Li2AgVO4 (Pmn21)

The starting structure is that of NaLi2AsO4 (Pmn21), with As replaced by V, and Na replaced by Ag.

VASP relaxed the atoms and the lattice in PBE+U, with PBE PAW potentials (Li_sv, O, V_pv, Ag), a 520 eV cutoff, Gaussian smearing of 0.05 eV, U = 3.25 eV on V d and 4×4×4 k-points along the computed cell's own vectors. r2SCAN was run once at that geometry, with no U, from the same starting spins. The spins are collinear and spin–orbit coupling is left out, so no moment has an orbital part. An atom's moment is the part within a sphere round it, so the atoms' moments needn't add up to the cell's.

Computing times, on virtual CPUs of a shared Intel Xeon server
Method | k-points | Work | Runs | Total CPU time
PBE+U (VASP) | 4×4×4 | 1 cell of 16 atoms, relaxed | 5 | 31 min
r2SCAN (VASP) | 4×4×4 | 1 cell of 16 atoms, fixed geometry | 1 | 22 min
A total includes any relaxation, mostly from another method's geometry, and further runs for band edges, spin states, other properties or references, whose cells and meshes can differ.

The PBE+U formation energy is against the pure elements, each relaxed by the same method but with no U on V. It includes the fitted corrections of Wang et al. (2021) that the Materials Project uses: −0.687 eV for each O and −1.700 eV for each V. In a test on known compounds, such values lay typically 0.05 eV per atom from measured enthalpies, and over 0.18 in one case of ten. It doesn't show whether the crystal is stable against other compounds.

The crystal is orthorhombic (Pmn21). Its 16-atom cell in fractional coordinates:
a, b, c = 6.815, 5.494, 5.326 Å; α, β, γ = 90°, 90°, 90°
Li 0.7496 0.3301 0.5054
Li 0.2496 0.6699 0.0054
Li 0.2504 0.3301 0.5054
Li 0.7504 0.6699 0.0054
O 0 0.8716 0.0665
O 0 0.2318 0.6772
O 0.5 0.1284 0.5665
O 0.5 0.7682 0.1772
O 0.795 0.3312 0.1333
O 0.705 0.6688 0.6333
O 0.295 0.6688 0.6333
O 0.205 0.3312 0.1333
V 0.5 0.8132 0.5017
V 0 0.1868 0.0017
Ag 0 0.8133 0.4975
Ag 0.5 0.1867 0.9975

Spin moments in μB, in the same order of atoms:
PBE+U: 0.00 0.00 0.00 0.00 0.00 0.00 0.00 0.00 0.00 0.00 0.00 0.00 0.00 0.00 0.00 0.00
r2SCAN: 0.00 0.00 0.00 0.00 0.00 0.00 0.00 0.00 0.00 0.00 0.00 0.00 0.00 0.00 0.00 0.00

Property | Method and value
Net spin moment of the 16-atom cell | PBE+U gives 0.00 μB, r2SCAN gives 0.01 μB
Formation energy | PBE+U gives −2.081 eV/atom
Volume | PBE+U gives 12.46 Å³ per atom

In PBE+U the state given has no atom with a moment of 0.1 μB or more, and a gap at the computed k-points. Its spins started with sizes of 3 μB on V. The crystal was first relaxed from a start with parallel spins, and one other pattern of signs was then tried at that geometry. That ended with much the same moments as the first. An order that wasn't tried may lie lower. The relaxation kept the symmetry of the atoms and their starting spins. Any distortions of under 0.02 Å were then averaged out.